Relaxed structures: Mg2STe

Biaxial strain was applied to Mg2STe in the (11-20) plane. Positive strain is tensile. Indices refer to the conventional cell of the ordered crystal (P3m1). The atoms and the rest of the lattice relaxed, so that the only stress is the imposed one.

Mg2STe (P3m1), -2% biaxial strain in the (11-20) plane, relaxed in PBEsol (GPAW):
{"group": "Cm", "cell": {"a": 7.261, "b": 4.375, "c": 6.797, "beta": 90.0}, "sites": [["Mg", "2a", 0.1656, 0.5, 0.4621], ["Mg", "2a", 0.3332, 0, 0.0302], ["S", "2a", 0.3272, 0, 0.3867], ["Te", "2a", 0.174, 0.5, 0.871]]}

Mg2STe (P3m1), -1% biaxial strain in the (11-20) plane, relaxed in PBEsol (GPAW):
{"group": "Cm", "cell": {"a": 7.335, "b": 4.324, "c": 6.866, "beta": 90.0}, "sites": [["Mg", "2a", 0.1662, 0.5, 0.4643], ["Mg", "2a", 0.3332, 0, 0.0308], ["S", "2a", 0.3305, 0, 0.3848], ["Te", "2a", 0.1701, 0.5, 0.8701]]}

Mg2STe (P3m1), +1% biaxial strain in the (11-20) plane, relaxed in PBEsol (GPAW):
{"group": "Cm", "cell": {"a": 7.483, "b": 4.235, "c": 7.005, "beta": 90.0}, "sites": [["Mg", "2a", 0.1665, 0.5, 0.9684], ["Mg", "2a", 0.3329, 0, 0.5318], ["S", "2a", 0.1642, 0.5, 0.6186], ["Te", "2a", 0.3364, 0, 0.1311]]}

Mg2STe (P3m1), +2% biaxial strain in the (11-20) plane, relaxed in PBEsol (GPAW):
{"group": "Cm", "cell": {"a": 7.557, "b": 4.196, "c": 7.074, "beta": 90.0}, "sites": [["Mg", "2a", 0.1663, 0.5, 0.9681], ["Mg", "2a", 0.3325, 0, 0.5302], ["S", "2a", 0.1622, 0.5, 0.6202], ["Te", "2a", 0.339, 0, 0.1316]]}

Mg2STe (P3m1), +2% biaxial strain in the (11-20) plane, other dimensions held, relaxed in PBEsol (GPAW):
{"group": "Cm", "cell": {"a": 7.557, "b": 4.277, "c": 7.074, "beta": 90.0}, "sites": [["Mg", "2a", 0.1665, 0.5, 0.969], ["Mg", "2a", 0.3328, 0, 0.531], ["S", "2a", 0.1645, 0.5, 0.6199], ["Te", "2a", 0.3362, 0, 0.1301]]}
